Na2Mn2TeO6 (C2/m)

The starting structure is that of Na2Cu2TeO6 (C2/m), with Cu replaced by Mn.

Method
VASP relaxed the atoms and the lattice in PBE+U, with PBE PAW potentials (O, Na_pv, Mn_pv, Te), a 520 eV cutoff, Gaussian smearing of 0.05 eV, U = 3.9 eV on Mn d and 5×5×4 k-points along the computed cell's own vectors. r2SCAN was run once at that geometry, with no U, from the same starting spins. The spins are collinear and spin–orbit coupling is left out, so no moment has an orbital part. An atom's moment is the part within a sphere round it, so the atoms' moments needn't add up to the cell's. In a test, such moments on V to Ni lay typically 0.2 to 0.4 μB from measured ordered moments. In a test, a search of spin orders like the one below ended with antiparallel spins for three in four known antiferromagnets, and with parallel ones for seven in eight ferromagnets.

Computing times, on virtual CPUs of a shared server
Method | k-points | Work | Runs | Total CPU time
PBE+U (VASP) | 5×5×4 | 1 cell of 11 atoms, relaxed | 7 | 67 min
r2SCAN (VASP) | 5×5×4 | 1 cell of 11 atoms, fixed geometry | 1 | 14 min
A total includes any relaxation, mostly from another method's geometry, and further runs for band edges, spin states, other properties or references, whose cells and meshes can differ.

The PBE+U formation energy is against the pure elements, each relaxed by the same method but with no U on Mn. It includes the fitted corrections of Wang et al. (2021) that the Materials Project uses: −0.687 eV for each O and −1.668 eV for each Mn. In a test on known compounds, such values lay typically 0.05 eV per atom from measured enthalpies, and over 0.18 in one case of ten. It doesn't show whether the crystal is stable against other compounds.

Results
Property | Method and value
Net spin moment of the 11-atom cell | PBE+U gives 0.00 μB, r2SCAN gives 0.00 μB
Formation energy | PBE+U gives −1.923 eV/atom
Volume | PBE+U gives 13.30 Å³ per atom

In PBE+U the state given has antiparallel spins that cancel, and a gap at the computed k-points. Its spins started with sizes of 5 μB on Mn. The crystal was first relaxed from a start with parallel spins, and two other patterns of signs were then tried at that geometry. The lower lay 28 meV per atom of Mn below the first state, so it was relaxed in its turn and is the one given. The first had parallel spins, with a net moment of 10.00 μB for this cell. An order that wasn't tried may lie lower. The relaxation kept the symmetry of the atoms and their starting spins. Any distortions of under 0.02 Å were then averaged out.

Structure
The crystal is monoclinic (C2/m). Its 11-atom cell in fractional coordinates:
a, b, c = 5.463, 5.463, 5.888 Å; α, β, γ = 99.8°, 99.8°, 118.07°
O 0.7759 0.7759 0.6956
O 0.0577 0.3641 0.6985
O 0.2241 0.2241 0.3044
O 0.3641 0.0577 0.6985
O 0.9423 0.6359 0.3015
O 0.6359 0.9423 0.3015
Na 0.8256 0.1744 0
Na 0.1744 0.8256 0
Mn 0.3374 0.6626 0.5
Mn 0.6626 0.3374 0.5
Te 0 0 0.5

Spin moments in μB, in the same order of atoms:
PBE+U: 0.00 0.00 0.00 0.00 0.00 0.00 0.00 0.00 4.60 −4.60 0.00
r2SCAN: 0.00 0.00 0.00 0.00 0.00 0.00 0.00 0.00 4.51 −4.51 0.00